Crystal record: Ta3NbC4 (P4/mmm)

The starting structure is that of TaC (Fm-3m), with 1/4 of the Ta replaced by Nb in one ordered arrangement.

How was it computed?
PBE: plane-wave DFT (GPAW), gave the structure
PET-MAD-S 1.6: machine-learned potential, relaxed for itself

Computing times, on virtual CPUs of a shared server
Method | k-points | One run
PBE (GPAW) | 12×12×5 | 3.1 min on 2 CPUs
PET-MAD-S 1.6 | n/a | under 1 s on 1 CPU
One run is the wall time to compute the 8-atom cell from scratch, at fixed geometry with those k-points, plus any analysis of its bands, orbitals and charges, which differs between methods.

The density of states is a broadened average over interpolated bands, and can be 20% or more from the value at the Fermi level itself. The formation energy's elemental references include diamond-cubic C.

Where are the atoms?
The crystal is tetragonal (P4/mmm). Its primitive cell in extended XYZ format, in Å:
8
Lattice="3.1644 0 0 0 3.1644 0 0 0 8.9626" pbc="T T T"
C 0 0 4.481
C 1.582 1.582 6.716
C 0 0 0
C 1.582 1.582 2.247
Nb 1.582 1.582 0
Ta 0 0 2.225
Ta 1.582 1.582 4.481
Ta 0 0 6.738

What does the calculation predict?
Property | PBE | PET-MAD-S 1.6
Formation energy (eV/atom) | −0.653 | −0.724
Volume per atom (Å³) | 11.22 | 11.15
Bulk modulus (GPa) | 321 | 246
Density of states at E_F (states/eV per atom) | 0.34 | n/a
Shear modulus (GPa) | 231 | 135
Highest phonon at Γ (cm⁻¹) | 637 | 585

It has no band gap in PBE, and the states at the Fermi level are mainly Ta d and Nb d.

What is known of its stability?
At 0 K, PBE finds no imaginary vibration at the zone centre, though PET-MAD-S 1.6 finds it unstable, with imaginary vibration in a supercell of 32 atoms (down to 76i cm⁻¹).